Relaxed structures: ScAgSe2

The crystal structure of ScAgSe2 was changed from P3m1 to C2/m or P212121. The composition was held, and the atoms and the lattice relaxed within each structure's symmetry.

ScAgSe2 (C2/m), relaxed in PBEsol:
{"group": "C2/m", "cell": {"a": 14.967, "b": 3.932, "c": 6.75, "beta": 115.33}, "sites": [["Ag", "4i", 0.0502, 0, 0.2345], ["Sc", "4i", 0.2371, 0.5, 0.2485], ["Se", "4i", 0.1404, 0, 0.9635], ["Se", "4i", 0.1412, 0.5, 0.5033]]}

ScAgSe2 (C2/m), relaxed in r2SCAN:
{"group": "C2/m", "cell": {"a": 15.446, "b": 3.965, "c": 6.819, "beta": 114.79}, "sites": [["Ag", "4i", 0.038, 0, 0.2354], ["Sc", "4i", 0.2449, 0.5, 0.2503], ["Se", "4i", 0.1435, 0.5, 0.4912], ["Se", "4i", 0.1448, 0, 0.9778]]}

ScAgSe2 (P212121), relaxed in HSE06:
{"group": "P2_12_12_1", "cell": {"a": 3.999, "b": 6.803, "c": 13.192}, "sites": [["Ag", "4a", 0.0187, 0.7125, 0.3824], ["Sc", "4a", 0.2267, 0.2197, 0.3693], ["Se", "4a", 0.2259, 0.0781, 0.7257], ["Se", "4a", 0.231, 0.4677, 0.5314]]}

ScAgSe2 (P212121), relaxed in PBEsol:
{"group": "P2_12_12_1", "cell": {"a": 3.97, "b": 6.557, "c": 13.094}, "sites": [["Ag", "4a", 0.0251, 0.7163, 0.3731], ["Sc", "4a", 0.2019, 0.2157, 0.3717], ["Se", "4a", 0.202, 0.0741, 0.724], ["Se", "4a", 0.2117, 0.4809, 0.53]]}

ScAgSe2 (P212121), relaxed in r2SCAN:
{"group": "P2_12_12_1", "cell": {"a": 3.989, "b": 6.776, "c": 13.218}, "sites": [["Ag", "4a", 0.025, 0.7132, 0.3812], ["Sc", "4a", 0.2255, 0.2196, 0.3698], ["Se", "4a", 0.2241, 0.0765, 0.7252], ["Se", "4a", 0.2303, 0.4708, 0.531]]}
